Relaxed structures: RuPd2NiGe2

Films of RuPd2NiGe2 with (001) faces were cut to different thicknesses. Each has the bulk's composition, and bare surfaces. The in-plane lattice was held at the bulk's, and all atoms relaxed.

RuPd2NiGe2 (P42/nmc), relaxed in PBEsol:
{"group": "P4_2/nmc", "origin": 2, "cell": {"a": 3.651, "c": 12.723}, "sites": [["Ge", "4d", 0.25, 0.25, 0.1256], ["Ni", "2b", 0.25, 0.75, 0.75], ["Pd", "4d", 0.25, 0.25, 0.4346], ["Ru", "2a", 0.25, 0.75, 0.25]]}

The (001) surface of RuPd2NiGe2 (P42/nmc), 6.4 Å film, relaxed in r2SCAN:
6
Lattice="3.6953 0 0 0 3.6953 0 0 0 17.6979" pbc="T T F"
Pd 1.848 0 6.742
Ge 0 1.848 7.201
Ru 0 0 8.849
Ni 1.848 1.848 8.849
Ge 1.848 0 10.497
Pd 0 1.848 10.956

The (001) surface of RuPd2NiGe2 (P42/nmc), 6.4 Å film, relaxed in PBEsol:
6
Lattice="3.6515 0 0 0 3.6515 0 0 0 17.6979" pbc="T T F"
Pd 1.826 0 6.746
Ge 0 1.826 7.16
Ru 0 0 8.849
Ni 1.826 1.826 8.849
Ge 1.826 0 10.538
Pd 0 1.826 10.952

The (001) surface of RuPd2NiGe2 (P42/nmc), 12.7 Å film, relaxed in r2SCAN:
12
Lattice="3.6953 0 0 0 3.6953 0 0 0 24.0592" pbc="T T F"
Pd 1.848 0 6.747
Ge 0 1.848 7.223
Ru 0 0 8.861
Ni 1.848 1.848 8.86
Ge 1.848 0 10.416
Pd 0 1.848 11.215
Pd 1.848 0 12.845
Ge 0 1.848 13.643
Ni 0 0 15.2
Ru 1.848 1.848 15.198
Ge 1.848 0 16.836
Pd 0 1.848 17.312

The (001) surface of RuPd2NiGe2 (P42/nmc), 12.7 Å film, relaxed in PBEsol:
12
Lattice="3.6515 0 0 0 3.6515 0 0 0 24.0592" pbc="T T F"
Pd 1.826 0 6.734
Ge 0 1.826 7.17
Ru 0 0 8.849
Ni 1.826 1.826 8.847
Ge 1.826 0 10.435
Pd 0 1.826 11.199
Pd 1.826 0 12.86
Ge 0 1.826 13.624
Ni 0 0 15.212
Ru 1.826 1.826 15.21
Ge 1.826 0 16.889
Pd 0 1.826 17.325

The (001) surface of RuPd2NiGe2 (P42/nmc), 19.1 Å film, relaxed in r2SCAN:
18
Lattice="3.6953 0 0 0 3.6953 0 0 0 30.4205" pbc="T T F"
Pd 1.848 0 6.762
Ge 0 1.848 7.236
Ru 0 0 8.872
Ni 1.848 1.848 8.877
Ge 1.848 0 10.433
Pd 0 1.848 11.227
Pd 1.848 0 12.861
Ge 0 1.848 13.662
Ni 0 0 15.21
Ru 1.848 1.848 15.21
Ge 1.848 0 16.759
Pd 0 1.848 17.559
Pd 1.848 0 19.193
Ge 0 1.848 19.987
Ru 0 0 21.548
Ni 1.848 1.848 21.544
Ge 1.848 0 23.184
Pd 0 1.848 23.659

The (001) surface of RuPd2NiGe2 (P42/nmc), 19.1 Å film, relaxed in PBEsol:
18
Lattice="3.6515 0 0 0 3.6515 0 0 0 30.4205" pbc="T T F"
Pd 1.826 0 6.737
Ge 0 1.826 7.169
Ni 1.826 1.826 8.848
Ru 0 0 8.851
Ge 1.826 0 10.44
Pd 0 1.826 11.199
Pd 1.826 0 12.863
Ge 0 1.826 13.631
Ni 0 0 15.21
Ru 1.826 1.826 15.21
Ge 1.826 0 16.79
Pd 0 1.826 17.557
Pd 1.826 0 19.221
Ge 0 1.826 19.981
Ru 0 0 21.569
Ni 1.826 1.826 21.573
Ge 1.826 0 23.251
Pd 0 1.826 23.683
